Monoclinic Pt2CoNiAl6 from first principles

Pt2CoNiAl6 was built from PtNiAl3 (P21/m; itself made from Pt2Al3 by substitution) by replacing 50% of the Ni by Co in an ordered pattern.

How was it computed?
The geometry is from r2SCAN (VASP, 450 eV cutoff) under symmetry constraints. Single-point runs followed with the hybrid HSE06 (VASP). Values from the machine-learned potential PET-OMat-S follow a separate relaxation.

Computing times, on virtual CPUs of a shared Intel Xeon server
Method | k-points | One run
r2SCAN (VASP) | 6×7×4 | not given
r2SCAN (GPAW) | 6×7×4 | 2.7 min on 8 CPUs
LAK (VASP) | 6×7×4 | not given
HSE06 (VASP) | 6×8×4 | not given
PET-OMat-S | n/a | under 1 s on 1 CPU
One run is the wall time to compute the 10-atom cell from scratch, at fixed geometry with those k-points, plus any analysis of its bands, orbitals and charges, which differs between methods. HSE06 (VASP) takes its exact exchange from every second k-point along each axis.

The properties listed below are for a state with no moment on Co or Ni. HSE06 tends to make a metal's bands too wide and its moments too large, so a GGA is often nearer to measurement. The density of states is a broadened average over interpolated bands, and can be 20% or more from the value at the Fermi level itself.

What does the calculation predict?
Formation energy (eV/atom): r2SCAN gives −0.794, PET-OMat-S gives −0.750
Volume per atom (Å³): r2SCAN gives 14.70, PET-OMat-S gives 15.07
Bulk modulus (GPa): PET-OMat-S gives 141
Density of states within 0.4 eV of E_F (states/eV per atom): r2SCAN gives 0.33, HSE06 gives 0.24

It has no band gap in r2SCAN. It has none in HSE06 either. The force field EAM has no result, as it relaxes the crystal to another structure.

What is known of its stability?
At 0 K, PET-OMat-S finds no imaginary vibration in a supercell of 40 atoms. Its r2SCAN energy of mixing from PtNiAl3 and PtCoAl3 in the P21/m structure is −5 meV/atom.

Where are the atoms?
The crystal is monoclinic (Pm). Its primitive cell in extended XYZ format, in Å:
10
Lattice="5.0508 0 -0.0077 0 4.0935 0 -0.0109 0 7.1119" pbc="T T T"
Al 5.031 3.07 5.217
Al 1.793 3.07 3.046
Al 3.281 1.023 4.04
Al 4.985 1.023 1.874
Al 1.768 1.023 6.427
Al 3.278 3.07 0.71
Co 4.31 3.07 2.964
Ni 0.759 1.023 4.138
Pt 4.22 1.023 6.48
Pt 0.826 3.07 0.618